Relaxed structures: HfN

Films of HfN with (001) faces were cut to different thicknesses. Each has the bulk's composition, and bare surfaces. The in-plane lattice was held at the bulk's, and all atoms relaxed.

The (001) surface of HfN (Fm-3m), 4.5 Å film, relaxed in PBE (GPAW):
4
Lattice="3.2166 0 0 0 3.2166 0 0 0 15.2673" pbc="T T F"
N 0 0 6.445
Hf 1.608 1.608 6.573
Hf 0 0 8.694
N 1.608 1.608 8.823
